Relaxed structures: YNiSb

Biaxial strain was applied to YNiSb in the (001) plane. Positive strain is tensile. The atoms and the rest of the lattice relaxed, so that the only stress is the imposed one.

YNiSb (F-43m), +1.2% biaxial strain in the (001) plane, relaxed in PBEsol (VASP):
{"group": "I-4m2", "cell": {"a": 4.487, "c": 6.237}, "sites": [["Ni", "2c", 0, 0.5, 0.25], ["Sb", "2a", 0, 0, 0], ["Y", "2b", 0, 0, 0.5]]}

YNiSb (F-43m), +1.2% biaxial strain in the (001) plane, relaxed in PBE (CP2K):
{"group": "I-4m2", "cell": {"a": 4.564, "c": 6.343}, "sites": [["Ni", "2d", 0, 0.5, 0.75], ["Sb", "2a", 0, 0, 0], ["Y", "2b", 0, 0, 0.5]]}

YNiSb (F-43m), +2.4% biaxial strain in the (001) plane, relaxed in PBEsol (VASP):
{"group": "I-4m2", "cell": {"a": 4.54, "c": 6.207}, "sites": [["Ni", "2d", 0, 0.5, 0.75], ["Sb", "2a", 0, 0, 0], ["Y", "2b", 0, 0, 0.5]]}

YNiSb (F-43m), +2.4% biaxial strain in the (001) plane, relaxed in PBE (CP2K):
{"group": "I-4m2", "cell": {"a": 4.619, "c": 6.31}, "sites": [["Ni", "2d", 0, 0.5, 0.75], ["Sb", "2a", 0, 0, 0], ["Y", "2b", 0, 0, 0.5]]}

YNiSb (F-43m), +3.6% biaxial strain in the (001) plane, relaxed in PBEsol (VASP):
{"group": "I-4m2", "cell": {"a": 4.594, "c": 6.178}, "sites": [["Ni", "2d", 0, 0.5, 0.75], ["Sb", "2a", 0, 0, 0], ["Y", "2b", 0, 0, 0.5]]}

YNiSb (F-43m), +3.6% biaxial strain in the (001) plane, relaxed in PBE (CP2K):
{"group": "I-4m2", "cell": {"a": 4.673, "c": 6.28}, "sites": [["Ni", "2d", 0, 0.5, 0.75], ["Sb", "2a", 0, 0, 0], ["Y", "2b", 0, 0, 0.5]]}

YNiSb (F-43m), +3.6% biaxial strain in the (001) plane, other dimensions held, relaxed in PBEsol (VASP):
{"group": "I-4m2", "cell": {"a": 4.594, "c": 6.271}, "sites": [["Ni", "2d", 0, 0.5, 0.75], ["Sb", "2a", 0, 0, 0], ["Y", "2b", 0, 0, 0.5]]}

YNiSb (F-43m), +3.6% biaxial strain in the (001) plane, other dimensions held, relaxed in PBE (CP2K):
{"group": "I-4m2", "cell": {"a": 4.673, "c": 6.379}, "sites": [["Ni", "2d", 0, 0.5, 0.75], ["Sb", "2a", 0, 0, 0], ["Y", "2b", 0, 0, 0.5]]}
